Relaxed structures: NaAg2InCl6

In NaAg2InCl6, one In atom in 4 was replaced by Cd, Sn or Pb. All runs used one cell of 40 atoms, in which the atoms and the lattice relaxed.

NaAg2InCl6 (R3), relaxed in PBEsol:
{"group": "R3", "cell": {"a": 6.735, "c": 18.077}, "sites": [["Ag", "3a", 0, 0, 0.2894], ["Ag", "3a", 0, 0, 0.8023], ["Cl", "9b", 0.007, 0.3605, 0.2328], ["Cl", "9b", 0.0085, 0.7082, 0.4042], ["In", "3a", 0, 0, 0.491], ["Na", "3a", 0, 0, 0.0008]]}

NaAg2InCl6 (R3), relaxed in r2SCAN+rVV10:
{"group": "R3", "cell": {"a": 6.769, "c": 17.889}, "sites": [["Ag", "3a", 0, 0, 0.2029], ["Ag", "3a", 0, 0, 0.715], ["Cl", "9b", 0.006, 0.7057, 0.5945], ["Cl", "9b", 0.0357, 0.341, 0.0981], ["In", "3a", 0, 0, 0.5084], ["Na", "3a", 0, 0, 0.0011]]}

NaAg2InCl6 (R3), relaxed in HSE06:
{"group": "R3", "cell": {"a": 6.868, "c": 18.323}, "sites": [["Ag", "3a", 0, 0, 0.2839], ["Ag", "3a", 0, 0, 0.7946], ["Cl", "9b", 0.0117, 0.3714, 0.2339], ["Cl", "9b", 0.0433, 0.6714, 0.0739], ["In", "3a", 0, 0, 0.4922], ["Na", "3a", 0, 0, 0.0004]]}

Cd substituting for In in NaAg2InCl6 (R3), 1 in 4, spin-polarized, relaxed in r2SCAN:
{"group": "R3", "cell": {"a": 13.522, "c": 18.38}, "sites": [["Ag", "3a", 0, 0, 0.3023], ["Ag", "3a", 0, 0, 0.8031], ["Ag", "9b", 0.0022, 0.502, 0.2908], ["Ag", "9b", 0.167, 0.8304, 0.1386], ["Cd", "3a", 0, 0, 0.4942], ["Cl", "9b", 0.0003, 0.6465, 0.4048], ["Cl", "9b", 0.0153, 0.1836, 0.7398], ["Cl", "9b", 0.0154, 0.3441, 0.8995], ["Cl", "9b", 0.0194, 0.8452, 0.9006], ["Cl", "9b", 0.1566, 0.011, 0.3995], ["Cl", "9b", 0.1609, 0.6671, 0.8932], ["Cl", "9b", 0.1612, 0.4793, 0.7365], ["Cl", "9b", 0.1724, 0.1578, 0.5671], ["In", "9b", 0.1651, 0.3337, 0.8232], ["Na", "3a", 0, 0, 0.9999], ["Na", "9b", 0.0035, 0.5013, 0.9994]]}

Cd substituting for In in NaAg2InCl6 (R3), 1 in 4, spin-polarized, relaxed in PBEsol:
{"group": "R3", "cell": {"a": 13.389, "c": 18.235}, "sites": [["Ag", "3a", 0, 0, 0.3028], ["Ag", "3a", 0, 0, 0.807], ["Ag", "9b", 0.0025, 0.5023, 0.2927], ["Ag", "9b", 0.1664, 0.83, 0.1406], ["Cd", "3a", 0, 0, 0.4946], ["Cl", "9b", 0.0006, 0.8308, 0.2254], ["Cl", "9b", 0.011, 0.3412, 0.8986], ["Cl", "9b", 0.0161, 0.843, 0.8999], ["Cl", "9b", 0.0177, 0.1803, 0.7386], ["Cl", "9b", 0.0234, 0.6849, 0.7364], ["Cl", "9b", 0.1552, 0.476, 0.735], ["Cl", "9b", 0.1581, 0.0164, 0.3989], ["Cl", "9b", 0.1727, 0.6793, 0.233], ["In", "9b", 0.1647, 0.3334, 0.8233], ["Na", "3a", 0, 0, 0.0024], ["Na", "9b", 0.0043, 0.5013, 0.0015]]}

Cd substituting for In in NaAg2InCl6 (R3), 1 in 4, spin-polarized, relaxed in r2SCAN+rVV10:
{"group": "R3", "cell": {"a": 13.435, "c": 18.174}, "sites": [["Ag", "3a", 0, 0, 0.3023], ["Ag", "3a", 0, 0, 0.8023], ["Ag", "9b", 0.0016, 0.5012, 0.2898], ["Ag", "9b", 0.1669, 0.8308, 0.1387], ["Cd", "3a", 0, 0, 0.4943], ["Cl", "9b", 0.0001, 0.8277, 0.2272], ["Cl", "9b", 0.0007, 0.6478, 0.4044], ["Cl", "9b", 0.0139, 0.1833, 0.7394], ["Cl", "9b", 0.0159, 0.3452, 0.9004], ["Cl", "9b", 0.0197, 0.8459, 0.9014], ["Cl", "9b", 0.1572, 0.0103, 0.3994], ["Cl", "9b", 0.162, 0.4805, 0.7357], ["Cl", "9b", 0.1724, 0.1573, 0.5682], ["In", "9b", 0.1652, 0.3338, 0.823], ["Na", "3a", 0, 0, 0.9992], ["Na", "9b", 0.0041, 0.5023, 0.9991]]}

Sn substituting for In in NaAg2InCl6 (R3), 1 in 4, spin-polarized, relaxed in r2SCAN:
{"group": "R3", "cell": {"a": 13.652, "c": 18.237}, "sites": [["Ag", "3a", 0, 0, 0.2851], ["Ag", "3a", 0, 0, 0.7983], ["Ag", "9b", 0.0023, 0.5022, 0.7989], ["Ag", "9b", 0.1686, 0.3379, 0.6214], ["Cl", "9b", 0.0025, 0.6483, 0.407], ["Cl", "9b", 0.016, 0.3466, 0.8997], ["Cl", "9b", 0.0169, 0.1859, 0.7396], ["Cl", "9b", 0.0202, 0.849, 0.9014], ["Cl", "9b", 0.1514, 0.0023, 0.4024], ["Cl", "9b", 0.1552, 0.6732, 0.9004], ["Cl", "9b", 0.1683, 0.4814, 0.7388], ["Cl", "9b", 0.1698, 0.1595, 0.5679], ["In", "9b", 0.0008, 0.4992, 0.4915], ["Na", "3a", 0, 0, 0.9998], ["Na", "9b", 0.0001, 0.501, 0.9991], ["Sn", "3a", 0, 0, 0.4911]]}

Sn substituting for In in NaAg2InCl6 (R3), 1 in 4, spin-polarized, relaxed in PBEsol:
{"group": "R3", "cell": {"a": 13.502, "c": 18.161}, "sites": [["Ag", "3a", 0, 0, 0.2893], ["Ag", "3a", 0, 0, 0.8022], ["Ag", "9b", 0.0016, 0.502, 0.8031], ["Ag", "9b", 0.1692, 0.8303, 0.6244], ["Cl", "9b", 0.0115, 0.3435, 0.8983], ["Cl", "9b", 0.0169, 0.8468, 0.9002], ["Cl", "9b", 0.0194, 0.1826, 0.7382], ["Cl", "9b", 0.0217, 0.6846, 0.7388], ["Cl", "9b", 0.1544, 0.0084, 0.4009], ["Cl", "9b", 0.1587, 0.6724, 0.8987], ["Cl", "9b", 0.1613, 0.4781, 0.7369], ["Cl", "9b", 0.1685, 0.6731, 0.2333], ["In", "9b", 0.0008, 0.4987, 0.4911], ["Na", "3a", 0, 0, 0.002], ["Na", "9b", 0.0003, 0.5013, 0.0006], ["Sn", "3a", 0, 0, 0.4914]]}

Sn substituting for In in NaAg2InCl6 (R3), 1 in 4, spin-polarized, relaxed in r2SCAN+rVV10:
{"group": "R3", "cell": {"a": 13.575, "c": 17.974}, "sites": [["Ag", "3a", 0, 0, 0.2832], ["Ag", "3a", 0, 0, 0.7973], ["Ag", "9b", 0.0022, 0.5023, 0.798], ["Ag", "9b", 0.1685, 0.3382, 0.6201], ["Cl", "9b", 0.0035, 0.6495, 0.4067], ["Cl", "9b", 0.0157, 0.1857, 0.7392], ["Cl", "9b", 0.0162, 0.3474, 0.9008], ["Cl", "9b", 0.0205, 0.85, 0.9025], ["Cl", "9b", 0.1519, 0.0017, 0.4019], ["Cl", "9b", 0.154, 0.6724, 0.9017], ["Cl", "9b", 0.1694, 0.4828, 0.7387], ["Cl", "9b", 0.1702, 0.1593, 0.5688], ["In", "9b", 0.0009, 0.4993, 0.4918], ["Na", "3a", 0, 0, 0.9998], ["Na", "9b", 0.0004, 0.5013, 0.999], ["Sn", "3a", 0, 0, 0.4913]]}

Sn substituting for In in NaAg2InCl6 (R3), 1 in 4, spin-polarized, relaxed in HSE06:
{"group": "R3", "cell": {"a": 13.773, "c": 18.399}, "sites": [["Ag", "3a", 0, 0, 0.2817], ["Ag", "3a", 0, 0, 0.7955], ["Ag", "9b", 0.0026, 0.5022, 0.7957], ["Ag", "9b", 0.1682, 0.3376, 0.6185], ["Cl", "9b", 0.0028, 0.6473, 0.4086], ["Cl", "9b", 0.0179, 0.347, 0.8992], ["Cl", "9b", 0.0186, 0.1875, 0.7412], ["Cl", "9b", 0.0215, 0.8489, 0.9013], ["Cl", "9b", 0.1491, 0.0011, 0.4042], ["Cl", "9b", 0.1551, 0.6743, 0.9001], ["Cl", "9b", 0.1683, 0.1572, 0.5681], ["Cl", "9b", 0.1686, 0.4793, 0.7396], ["In", "9b", 0.0009, 0.4996, 0.4922], ["Na", "3a", 0, 0, 0.0012], ["Na", "9b", 0.1658, 0.832, 0.3338], ["Sn", "3a", 0, 0, 0.492]]}

Pb substituting for In in NaAg2InCl6 (R3), 1 in 4, spin-polarized, relaxed in r2SCAN:
{"group": "R3", "cell": {"a": 13.594, "c": 18.601}, "sites": [["Ag", "3a", 0, 0, 0.3017], ["Ag", "3a", 0, 0, 0.8028], ["Ag", "9b", 0.0018, 0.505, 0.8053], ["Ag", "9b", 0.1703, 0.3426, 0.6285], ["Cl", "9b", 0.0003, 0.6438, 0.4069], ["Cl", "9b", 0.0022, 0.3242, 0.2287], ["Cl", "9b", 0.0133, 0.1829, 0.7406], ["Cl", "9b", 0.0262, 0.8517, 0.9013], ["Cl", "9b", 0.1515, 0.6761, 0.2368], ["Cl", "9b", 0.16, 0.4778, 0.7346], ["Cl", "9b", 0.1654, 0.019, 0.3935], ["Cl", "9b", 0.167, 0.6737, 0.8915], ["In", "9b", 0.0009, 0.4954, 0.4903], ["Na", "3a", 0, 0, 0.0006], ["Na", "9b", 0.0067, 0.5048, 0.0004], ["Pb", "3a", 0, 0, 0.498]]}

Pb substituting for In in NaAg2InCl6 (R3), 1 in 4, spin-polarized, relaxed in PBEsol:
{"group": "R3", "cell": {"a": 13.465, "c": 18.426}, "sites": [["Ag", "3a", 0, 0, 0.3023], ["Ag", "3a", 0, 0, 0.8056], ["Ag", "9b", 0.0021, 0.5051, 0.8074], ["Ag", "9b", 0.1705, 0.3425, 0.6298], ["Cl", "9b", 0.0039, 0.3287, 0.2279], ["Cl", "9b", 0.0154, 0.1798, 0.7394], ["Cl", "9b", 0.023, 0.8502, 0.9006], ["Cl", "9b", 0.0267, 0.6873, 0.7384], ["Cl", "9b", 0.148, 0.6746, 0.2359], ["Cl", "9b", 0.1536, 0.4745, 0.7331], ["Cl", "9b", 0.1659, 0.0231, 0.3937], ["Cl", "9b", 0.17, 0.6734, 0.8906], ["In", "9b", 0.0012, 0.4951, 0.4903], ["Na", "3a", 0, 0, 0.0035], ["Na", "9b", 0.0076, 0.5052, 0.0024], ["Pb", "3a", 0, 0, 0.4987]]}

Pb substituting for In in NaAg2InCl6 (R3), 1 in 4, spin-polarized, relaxed in r2SCAN+rVV10:
{"group": "R3", "cell": {"a": 13.493, "c": 18.421}, "sites": [["Ag", "3a", 0, 0, 0.3018], ["Ag", "3a", 0, 0, 0.8021], ["Ag", "9b", 0.0019, 0.5055, 0.8053], ["Ag", "9b", 0.17, 0.3438, 0.628], ["Cl", "9b", 0.0019, 0.6455, 0.4067], ["Cl", "9b", 0.0032, 0.3243, 0.2294], ["Cl", "9b", 0.0113, 0.1825, 0.7403], ["Cl", "9b", 0.0267, 0.8525, 0.9024], ["Cl", "9b", 0.152, 0.6756, 0.2375], ["Cl", "9b", 0.1613, 0.4797, 0.7346], ["Cl", "9b", 0.1664, 0.6723, 0.892], ["Cl", "9b", 0.1671, 0.0201, 0.3926], ["In", "9b", 0.0009, 0.4952, 0.4902], ["Na", "3a", 0, 0, 0.0001], ["Na", "9b", 0.008, 0.5056, 0.9997], ["Pb", "3a", 0, 0, 0.4983]]}
